Relaxed structures: Mg3Zn2O5

Hydrostatic pressure was applied to Mg3Zn2O5. The atoms and the lattice relaxed at each pressure.

Mg3Zn2O5 (I4/mmm), relaxed in PBE+D3 (VASP):
{"group": "I4/mmm", "cell": {"a": 3.005, "c": 21.267}, "sites": [["Mg", "2a", 0, 0, 0], ["Mg", "4e", 0, 0, 0.4008], ["O", "2b", 0, 0, 0.5], ["O", "4e", 0, 0, 0.0981], ["O", "4e", 0, 0, 0.3015], ["Zn", "4e", 0, 0, 0.1993]]}

Mg3Zn2O5 (I4/mmm), relaxed in revTPSS (VASP):
{"group": "I4/mmm", "cell": {"a": 3.006, "c": 21.261}, "sites": [["Mg", "2a", 0, 0, 0], ["Mg", "4e", 0, 0, 0.4002], ["O", "2b", 0, 0, 0.5], ["O", "4e", 0, 0, 0.0987], ["O", "4e", 0, 0, 0.3011], ["Zn", "4e", 0, 0, 0.2]]}

Mg3Zn2O5 (I4/mmm), at 5 GPa, relaxed in PBE (ABINIT):
{"group": "I4/mmm", "cell": {"a": 2.999, "c": 21.216}, "sites": [["Mg", "2a", 0, 0, 0], ["Mg", "4e", 0, 0, 0.4005], ["O", "2b", 0, 0, 0.5], ["O", "4e", 0, 0, 0.0984], ["O", "4e", 0, 0, 0.3012], ["Zn", "4e", 0, 0, 0.1997]]}

Mg3Zn2O5 (I4/mmm), at 5 GPa, relaxed in PBE+D3 (VASP):
{"group": "I4/mmm", "cell": {"a": 2.977, "c": 21.063}, "sites": [["Mg", "2a", 0, 0, 0], ["Mg", "4e", 0, 0, 0.4008], ["O", "2b", 0, 0, 0.5], ["O", "4e", 0, 0, 0.098], ["O", "4e", 0, 0, 0.3015], ["Zn", "4e", 0, 0, 0.1993]]}

Mg3Zn2O5 (I4/mmm), at 5 GPa, relaxed in LDA (SIESTA):
{"group": "I4/mmm", "cell": {"a": 2.945, "c": 20.772}, "sites": [["Mg", "2a", 0, 0, 0], ["Mg", "4e", 0, 0, 0.4], ["O", "2b", 0, 0, 0.5], ["O", "4e", 0, 0, 0.099], ["O", "4e", 0, 0, 0.3006], ["Zn", "4e", 0, 0, 0.1999]]}

Mg3Zn2O5 (I4/mmm), at 10 GPa, relaxed in PBE (ABINIT):
{"group": "I4/mmm", "cell": {"a": 2.973, "c": 21.03}, "sites": [["Mg", "2a", 0, 0, 0], ["Mg", "4e", 0, 0, 0.4005], ["O", "2b", 0, 0, 0.5], ["O", "4e", 0, 0, 0.0983], ["O", "4e", 0, 0, 0.3013], ["Zn", "4e", 0, 0, 0.1996]]}

Mg3Zn2O5 (I4/mmm), at 10 GPa, relaxed in PBE+D3 (VASP):
{"group": "I4/mmm", "cell": {"a": 2.952, "c": 20.884}, "sites": [["Mg", "2a", 0, 0, 0], ["Mg", "4e", 0, 0, 0.4008], ["O", "2b", 0, 0, 0.5], ["O", "4e", 0, 0, 0.098], ["O", "4e", 0, 0, 0.3016], ["Zn", "4e", 0, 0, 0.1993]]}

Mg3Zn2O5 (I4/mmm), at 10 GPa, relaxed in LDA (SIESTA):
{"group": "I4/mmm", "cell": {"a": 2.922, "c": 20.619}, "sites": [["Mg", "2a", 0, 0, 0], ["Mg", "4e", 0, 0, 0.4001], ["O", "2b", 0, 0, 0.5], ["O", "4e", 0, 0, 0.0988], ["O", "4e", 0, 0, 0.3007], ["Zn", "4e", 0, 0, 0.1998]]}

Mg3Zn2O5 (I4/mmm), at 20 GPa, relaxed in PBE (ABINIT):
{"group": "I4/mmm", "cell": {"a": 2.928, "c": 20.713}, "sites": [["Mg", "2a", 0, 0, 0], ["Mg", "4e", 0, 0, 0.4006], ["O", "2b", 0, 0, 0.5], ["O", "4e", 0, 0, 0.0982], ["O", "4e", 0, 0, 0.3014], ["Zn", "4e", 0, 0, 0.1995]]}

Mg3Zn2O5 (I4/mmm), at 20 GPa, relaxed in PBE+D3 (VASP):
{"group": "I4/mmm", "cell": {"a": 2.909, "c": 20.578}, "sites": [["Mg", "2a", 0, 0, 0], ["Mg", "4e", 0, 0, 0.4009], ["O", "2b", 0, 0, 0.5], ["O", "4e", 0, 0, 0.0979], ["O", "4e", 0, 0, 0.3017], ["Zn", "4e", 0, 0, 0.1993]]}

Mg3Zn2O5 (I4/mmm), at 20 GPa, relaxed in revTPSS (VASP):
{"group": "I4/mmm", "cell": {"a": 2.911, "c": 20.592}, "sites": [["Mg", "2a", 0, 0, 0], ["Mg", "4e", 0, 0, 0.4005], ["O", "2b", 0, 0, 0.5], ["O", "4e", 0, 0, 0.0984], ["O", "4e", 0, 0, 0.3015], ["Zn", "4e", 0, 0, 0.1999]]}

Mg3Zn2O5 (I4/mmm), at 20 GPa, relaxed in LDA (SIESTA):
{"group": "I4/mmm", "cell": {"a": 2.881, "c": 20.351}, "sites": [["Mg", "2a", 0, 0, 0], ["Mg", "4e", 0, 0, 0.4004], ["O", "2b", 0, 0, 0.5], ["O", "4e", 0, 0, 0.0986], ["O", "4e", 0, 0, 0.301], ["Zn", "4e", 0, 0, 0.1996]]}
